ZrTi2N2O (I4mm)

ZrTi2N2O was modelled from HfTi2N2O (I4mm; itself made from TiN by substitution) by replacing Hf by Zr.

How was it computed?
PBEsol: plane-wave DFT (our DFT code), gave the structure
MACE-MPA-0: machine-learned potential, relaxed for itself

Computing times, on virtual CPUs of a shared Intel Xeon (Granite Rapids) server
Method | k-points | One run
PBEsol (our DFT code) | 12×12×12 | 75 s on 1 CPU
LAK (VASP) | 12×12×12 | not given
MACE-MPA-0 | n/a | under 1 s on 1 CPU
One run is the wall time to compute the 6-atom cell from scratch, at fixed geometry with those k-points, plus any analysis of its bands, orbitals and charges, which differs between methods.

The density of states is a broadened average over interpolated bands, and can be 20% or more from the value at the Fermi level itself.

Where are the atoms?
data_ZrTi2N2O
_symmetry_space_group_name_H-M 'I4mm'
_symmetry_Int_Tables_number 107
_cell_length_a 3.092
_cell_length_b 3.092
_cell_length_c 12.947
_cell_angle_alpha 90
_cell_angle_beta 90
_cell_angle_gamma 90
loop_
_atom_site_label
_atom_site_fract_x
_atom_site_fract_y
_atom_site_fract_z
N1 0 0 0.1701
N2 0 0 0.4938
O1 0 0 0.836
Ti1 0 0 0.0007
Ti2 0 0 0.339
Zr1 0 0 0.6604

What is known of its stability?
At 0 K, PBEsol finds no imaginary vibration at the zone centre, though MACE-MPA-0 finds it unstable, with imaginary vibration in a supercell of 24 atoms (down to 103i cm⁻¹).

What does the calculation predict?
Property | Method and value
Formation energy (eV/atom) | PBEsol gives −2.066, MACE-MPA-0 gives −1.949
Volume per atom (Å³) | PBEsol gives 10.31, MACE-MPA-0 gives 10.81
Bulk modulus (GPa) | PBEsol gives 255, MACE-MPA-0 gives 251
Density of states at E_F (states/eV per atom) | PBEsol gives 0.52
Shear modulus (GPa) | PBEsol gives 138, MACE-MPA-0 gives 86
Debye temperature from elasticity (K) | PBEsol gives 717, MACE-MPA-0 gives 576
Highest phonon at Γ (cm⁻¹) | PBEsol gives 622, MACE-MPA-0 gives 545

It has no band gap in PBEsol, and the states at the Fermi level are mainly Ti d.